Computed properties of HfZrTi2Si8 (Cm)

HfZrTi2Si8 was built from ZrTiSi4 (Amm2; itself made from TiSi2 by substitution) by replacing 50% of the Zr by Hf in an ordered pattern.

How was it computed?
VASP relaxed the cell in PBEsol, with PBE PAW potentials (Si, Ti_sv, Zr_sv, Hf_pv), a 450 eV cutoff, Gaussian smearing of 0.1 eV. A copy was also relaxed with the machine-learned potential SevenNet-l3i5.

Computing times, on virtual CPUs of a shared server
Method | k-points | One run
PBEsol (VASP) | 6×6×5 | not given
r2SCAN (Quantum ESPRESSO) | 6×6×5 | 12 min on 12 CPUs
SevenNet-l3i5 | n/a | 1 s on 1 CPU
One run is the wall time to compute the 12-atom cell from scratch, at fixed geometry with those k-points, plus any analysis of its bands, orbitals and charges, which differs between methods.

The density of states is a broadened average over interpolated bands, and can be 20% or more from the value at the Fermi level itself.

What does the calculation predict?
Property | PBEsol | SevenNet-l3i5
Formation energy (eV/atom) | −0.683 | −0.611
Volume per atom (Å³) | 15.04 | 15.42
Bulk modulus (GPa) | n/a | 147
Density of states within 0.4 eV of E_F (states/eV per atom) | 0.27 | n/a

It has no band gap in PBEsol.

What is known of its stability?
At 0 K, SevenNet-l3i5 finds no imaginary vibration in a supercell of 48 atoms.

Where are the atoms?
Monoclinic, Cm (No. 8), with a = 7.177 Å, b = 7.199 Å, c = 7.212 Å, β = 104.4°
Si 2a (0.967, 0, 0.871), 2a (0.468, 0, 0.871), 4b (0.024, 0.250, 0.098), 2a (0.629, 0, 0.513), 2a (0.128, 0, 0.513), 4b (0.378, 0.250, 0.512)
Ti 4b (0.199, 0.250, 0.795)
Hf 2a (0.803, 0, 0.211)
Zr 2a (0.303, 0, 0.211)